Relaxed structures: NaPSeTe

Hydrostatic pressure was applied to NaPSeTe. The atoms and the lattice relaxed at each pressure.

NaPSeTe (P3m1), at 1.5 GPa, relaxed in PBEsol (VASP):
{"group": "P3m1", "cell": {"a": 4.386, "c": 7.076}, "sites": [["Na", "1a", 0, 0, 0.0258], ["P", "1b", "1/3", "2/3", 0.4833], ["Se", "1a", 0, 0, 0.4209], ["Te", "1b", "1/3", "2/3", 0.82]]}

NaPSeTe (P3m1), at 3 GPa, relaxed in PBEsol (VASP):
{"group": "P3m1", "cell": {"a": 4.335, "c": 6.965}, "sites": [["Na", "1a", 0, 0, 0.0268], ["P", "1b", "1/3", "2/3", 0.4809], ["Se", "1a", 0, 0, 0.4203], ["Te", "1b", "1/3", "2/3", 0.822]]}

NaPSeTe (P3m1), at 4.5 GPa, relaxed in PBEsol (VASP):
{"group": "P3m1", "cell": {"a": 4.292, "c": 6.868}, "sites": [["Na", "1a", 0, 0, 0.0273], ["P", "1b", "1/3", "2/3", 0.4789], ["Se", "1a", 0, 0, 0.4199], ["Te", "1b", "1/3", "2/3", 0.8239]]}
